Relaxed structures: MgYAl4

Films of MgYAl4 with (10-10) faces were cut to different thicknesses. Each has the bulk's composition, and bare surfaces. The in-plane lattice was held at the bulk's, and all atoms relaxed.

MgYAl4 (P-3m1), relaxed in r2SCAN:
{"group": "P-3m1", "cell": {"a": 5.513, "c": 8.764}, "sites": [["Al", "1a", 0, 0, 0], ["Al", "1b", 0, 0, 0.5], ["Al", "6i", 0.171, 0.3419, 0.7469], ["Mg", "2d", "1/3", "2/3", 0.4425], ["Y", "2d", "1/3", "2/3", 0.0691]]}

MgYAl4 (P-3m1), relaxed in PBEsol:
{"group": "P-3m1", "cell": {"a": 5.503, "c": 8.727}, "sites": [["Al", "1a", 0, 0, 0], ["Al", "1b", 0, 0, 0.5], ["Al", "6i", 0.1712, 0.3425, 0.7483], ["Mg", "2d", "1/3", "2/3", 0.4421], ["Y", "2d", "1/3", "2/3", 0.0691]]}

The (10-10) surface of MgYAl4 (P-3m1), 4.8 Å film, relaxed in r2SCAN:
12
Lattice="5.5128 0 0 0 8.7641 0 0 0 16.2545" pbc="T T F"
Al 2.756 2.23 6.428
Y 0 0.53 6.516
Mg 0 3.821 6.705
Al 1.336 6.564 7.343
Al 4.177 6.564 7.343
Al 2.756 0 8.127
Al 2.756 4.382 8.127
Al 1.336 2.201 8.911
Al 4.177 2.201 8.911
Mg 0 4.943 9.55
Y 0 8.234 9.738
Al 2.756 6.534 9.826

The (10-10) surface of MgYAl4 (P-3m1), 4.8 Å film, relaxed in PBEsol:
12
Lattice="5.5034 0 0 0 8.7266 0 0 0 16.2545" pbc="T T F"
Al 2.752 2.212 6.428
Y 0 0.535 6.548
Mg 0 3.806 6.687
Al 1.333 6.538 7.324
Al 4.17 6.538 7.324
Al 2.752 0 8.127
Al 2.752 4.363 8.127
Al 1.333 2.188 8.93
Al 4.17 2.188 8.93
Mg 0 4.92 9.568
Y 0 8.192 9.707
Al 2.752 6.515 9.827

The (10-10) surface of MgYAl4 (P-3m1), 9.5 Å film, relaxed in r2SCAN:
24
Lattice="5.5128 0 0 0 8.7641 0 0 0 21.0144" pbc="T T F"
Y 0 0.539 6.494
Al 2.756 2.215 6.451
Mg 0 3.808 6.753
Al 1.305 6.481 7.343
Al 4.208 6.481 7.343
Al 2.756 8.725 8.053
Al 2.756 4.368 8.151
Al 1.34 2.131 8.883
Al 4.173 2.131 8.883
Mg 0 4.895 9.743
Y 0 8.166 9.681
Al 2.756 6.549 9.773
Al 0 2.215 11.242
Y 2.756 0.598 11.334
Mg 2.756 3.869 11.271
Al 1.417 6.633 12.132
Al 4.096 6.633 12.132
Al 0 4.396 12.863
Al 0 0.039 12.961
Al 1.452 2.283 13.672
Al 4.061 2.283 13.672
Mg 2.756 4.956 14.261
Y 2.756 8.225 14.52
Al 0 6.549 14.564

The (10-10) surface of MgYAl4 (P-3m1), 9.5 Å film, relaxed in PBEsol:
24
Lattice="5.5034 0 0 0 8.7266 0 0 0 21.0144" pbc="T T F"
Al 2.752 2.194 6.447
Y 0 0.537 6.527
Mg 0 3.787 6.724
Al 1.304 6.457 7.331
Al 4.2 6.457 7.331
Al 2.752 8.687 8.059
Al 2.752 4.345 8.155
Al 1.338 2.112 8.895
Al 4.166 2.112 8.895
Mg 0 4.875 9.739
Y 0 8.13 9.674
Al 2.752 6.531 9.772
Al 0 2.195 11.243
Y 2.752 0.596 11.341
Mg 2.752 3.851 11.276
Al 1.414 6.615 12.119
Al 4.089 6.615 12.119
Al 0 4.382 12.86
Al 0 0.04 12.956
Al 1.448 2.27 13.683
Al 4.055 2.27 13.683
Mg 2.752 4.939 14.29
Y 2.752 8.19 14.487
Al 0 6.532 14.567

The (10-10) surface of MgYAl4 (P-3m1), 14.3 Å film, relaxed in r2SCAN:
36
Lattice="5.5128 0 0 0 8.7641 0 0 0 25.7743" pbc="T T F"
Al 2.756 2.189 6.425
Y 0 0.527 6.481
Mg 0 3.806 6.743
Al 1.302 6.479 7.309
Al 4.211 6.479 7.309
Al 2.756 8.719 8.043
Al 2.756 4.37 8.088
Al 1.348 2.129 8.877
Al 4.164 2.129 8.877
Mg 0 4.889 9.728
Al 2.756 6.536 9.743
Y 0 8.153 9.706
Al 0 2.219 11.224
Y 2.756 0.604 11.313
Mg 2.756 3.876 11.296
Al 1.419 6.549 12.081
Al 4.093 6.549 12.081
Al 0 0 12.887
Al 0 4.382 12.887
Al 1.419 2.215 13.693
Al 4.093 2.215 13.693
Mg 2.756 4.888 14.479
Y 2.756 8.16 14.462
Al 0 6.546 14.55
Al 2.756 2.228 16.031
Mg 0 3.875 16.047
Y 0 0.611 16.068
Al 1.348 6.636 16.898
Al 4.164 6.636 16.898
Al 2.756 0.045 17.731
Al 2.756 4.394 17.687
Al 1.302 2.285 18.466
Al 4.211 2.285 18.466
Mg 0 4.959 19.031
Al 2.756 6.575 19.35
Y 0 8.237 19.293

The (10-10) surface of MgYAl4 (P-3m1), 14.3 Å film, relaxed in PBEsol:
36
Lattice="5.5034 0 0 0 8.7266 0 0 0 25.7743" pbc="T T F"
Al 2.752 2.168 6.425
Y 0 0.523 6.521
Mg 0 3.783 6.719
Al 1.3 6.457 7.302
Al 4.203 6.457 7.302
Al 2.752 4.347 8.09
Al 2.752 8.678 8.052
Al 1.346 2.109 8.89
Al 4.158 2.109 8.89
Mg 0 4.867 9.722
Al 2.752 6.514 9.747
Y 0 8.113 9.715
Al 0 2.198 11.225
Y 2.752 0.598 11.321
Mg 2.752 3.853 11.291
Al 1.42 6.531 12.079
Al 4.084 6.531 12.079
Al 0 0 12.887
Al 0 4.363 12.887
Al 1.42 2.195 13.695
Al 4.084 2.195 13.695
Mg 2.752 4.873 14.483
Al 0 6.529 14.549
Y 2.752 8.129 14.454
Al 2.752 2.212 16.027
Y 0 0.614 16.059
Mg 0 3.86 16.052
Al 1.346 6.618 16.885
Al 4.158 6.618 16.885
Al 2.752 0.049 17.722
Al 2.752 4.38 17.685
Al 1.3 2.27 18.473
Al 4.203 2.27 18.473
Mg 0 4.943 19.056
Al 2.752 6.559 19.35
Y 0 8.204 19.253
